WHg2TlF6 (Immm)

The starting structure is a calculated one from the Alexandria database (agm004941857).

The geometry is from r2SCAN (our DFT code, 500 eV cutoff) under symmetry constraints. Single-point runs followed with the hybrid HSE06 (our DFT code). Values from PBEsol (our DFT code) and r2SCAN+SOC (our DFT code) follow a separate relaxation.

Computing times, on virtual CPUs of a shared AMD EPYC server
Method | k-points | One run
r2SCAN (our DFT code) | 6×6×6 | 78 s on 1 CPU
r2SCAN (VASP) | 6×6×6 | not given
PBEsol (our DFT code) | 6×6×6 | 51 s on 1 CPU
OFR2 (VASP) | 6×6×6 | not given
r2SCAN+SOC (our DFT code) | 6×6×6 | 75 s on 2 CPUs
HSE06 (our DFT code) | 6×6×6 | 59 s on 8 CPUs
HISS (our DFT code) | 6×6×6 | 69 s on 8 CPUs
One run is the wall time to compute the 10-atom cell from scratch, at fixed geometry with those k-points, plus any analysis of its bands, orbitals and charges, which differs between methods.

HSE06 tends to make a metal's bands too wide and its moments too large, so a GGA is often nearer to measurement. The density of states is a broadened average over interpolated bands, and can be 20% or more from the value at the Fermi level itself.

The crystal is orthorhombic (Immm). Its primitive cell in extended XYZ format, in Å:
10
Lattice="-2.9955 3.7764 4.8042 2.9955 -3.7764 4.8042 2.9955 3.7764 -4.8042" pbc="T T T"
F 0 0 2.897
F 0 0 6.712
F 1.644 2.451 0
F 1.352 1.326 4.804
F 1.644 5.102 0
F 1.352 -1.326 4.804
W 0 0 4.804
Hg 2.996 0 1.86
Hg 0 3.776 2.944
Tl 0 0 0

At 0 K, PBEsol finds a vibration that is very soft or unstable.

Method | Formation energy (eV/atom) | Volume per atom (Å³) | Density of states at E_F (states/eV per atom) | Highest phonon at Γ (cm⁻¹)
r2SCAN | −2.005 | 21.74 | 1.55 | n/a
HSE06 | n/a | n/a | 0.55 | n/a
PBEsol | −1.820 | 21.98 | 1.54 | 649
r2SCAN+SOC | −1.984 | 21.70 | 1.08 | n/a

It has no band gap in r2SCAN, and the states at the Fermi level are mainly W d and F p. It has none in HSE06 or HISS either.